Computed properties of EuTlSSe (R3m)

This crystal was modelled from YbTlSSe (R3m; itself made from TlYbS2 by substitution) by replacing Yb by Eu.

Method
PBE: plane-wave DFT (VASP), gave the structure
MACE-MPA-0: machine-learned potential, relaxed for itself
r2SCAN: meta-GGA DFT (VASP), at the PBE geometry

Computing times, on virtual CPUs of a shared server
Method | k-points | One run
PBE (VASP) | 10×10×10 | 3.3 min on 8 CPUs
r2SCAN (VASP) | 10×10×10 | 13 min on 4 CPUs
MACE-MPA-0 | n/a | under 1 s on 1 CPU
One run is the wall time to compute the 4-atom cell from scratch, at fixed geometry with those k-points, plus any analysis of its bands, orbitals and charges, which differs between methods.

The density of states is a broadened average over interpolated bands, and can be 20% or more from the value at the Fermi level itself. The orbitals' densities at the program's own Fermi level add up to more than the PBE density of states. Two such values in three are over 10% too low, and some by half. The formation energy's elemental references include the S8 molecule. PBE: The 4f electrons are frozen in the core as in Yb2+ and Lu3+, so there are no 4f levels or moments; without U the 4f levels lie too near the Fermi level. r2SCAN: The 4f electrons are frozen in the core as in Yb2+ and Lu3+, so there are no 4f levels or moments; without U the 4f levels lie too near the Fermi level. Bulk EuTlSSe was computed with parallel spins. At its relaxed geometry under PBE, one antiparallel start ends about 45 meV per magnetic atom higher, and no other order was tried.

Properties
Property | PBE | MACE-MPA-0 | r2SCAN
Formation energy (eV/atom) | −1.227 | −1.198 | n/a
Spin moment per atom (μB) | 1.53 | n/a | 1.53
Volume per atom (Å³) | 29.04 | 29.24 | n/a
Bulk modulus (GPa) | n/a | 30 | n/a
Density of states at E_F (states/eV per atom) | 1.05 | n/a | 0.73

It has no band gap in PBE, and the states at the Fermi level are mainly Eu f.

Stability
At 0 K, MACE-MPA-0 finds no imaginary vibration in a supercell of 16 atoms.

Structure
Trigonal, R3m (No. 160, hexagonal axes), with a = 4.250 Å, c = 22.279 Å
S 3a (0, 0, 0.7343)
Se 3a (0, 0, 0.2620)
Eu 3a (0, 0, 0.0043)
Tl 3a (0, 0, 0.4994)